Computed properties of Sr5SbP2O12 (P2/m)

This crystal was built from Sr5Sb3O12 (P-1; itself made from Sr5Bi3O12 by substitution) by replacing 66.7% of the Sb by P in an ordered pattern.

PBE: plane-wave DFT (VASP), gave the structure
SevenNet-0: machine-learned potential, relaxed for itself

Computing times, on virtual CPUs of a shared server
Method | k-points | One run
PBE (VASP) | 5×5×4 | 4.6 min on 2 CPUs
TPSS (VASP) | 5×5×4 | 3.8 min on 6 CPUs
SevenNet-0 | n/a | under 1 s on 1 CPU
One run is the wall time to compute the 20-atom cell from scratch, at fixed geometry with those k-points, plus any analysis of its bands, orbitals and charges, which differs between methods.

A machine-learned potential finds that this structure, once disturbed, distorts and gains at least 68 meV per atom. The density of states is a broadened average over interpolated bands, and can be 20% or more from the value at the Fermi level itself. The formation energy's elemental references include orthorhombic P.

The crystal is monoclinic (P2/m). Its primitive cell in extended XYZ format, in Å:
20
Lattice="0.0022 5.695 0.063 5.61 -0.0024 0.0174 0.0249 -0.0735 -8.0133" pbc="T T T"
O 0.02 5.363 -5.57
O 4.328 4.366 -3.668
O 3.993 4.013 -0.169
O 1.309 4.367 -3.678
O 1.621 4.014 -0.177
O 2.825 3.157 -6.047
O 2.812 2.462 -1.885
O 4.016 1.605 -7.756
O 4.328 1.252 -4.255
O 1.644 1.606 -7.764
O 1.309 1.253 -4.264
O 0.008 0.259 -2.38
Sr 0 0 0
Sr 2.813 5.612 -1.947
Sr 0.007 2.838 -1.931
Sr 0.02 2.784 -6.019
Sr 2.824 0.007 -5.986
Sb 2.819 2.81 -3.966
P 2.806 2.846 0.04
P 0.012 -0.037 -4.007

At 0 K, SevenNet-0 finds it unstable, with imaginary vibration at the zone centre (down to 313i cm⁻¹).

Property | Method and value
Formation energy (eV/atom) | PBE gives −2.325, SevenNet-0 gives −2.361
Volume per atom (Å³) | PBE gives 12.80, SevenNet-0 gives 12.72
Density of states within 0.4 eV of E_F (states/eV per atom) | PBE gives 0.11

It has no band gap in PBE, and the states at the Fermi level are mainly O p and Sb s.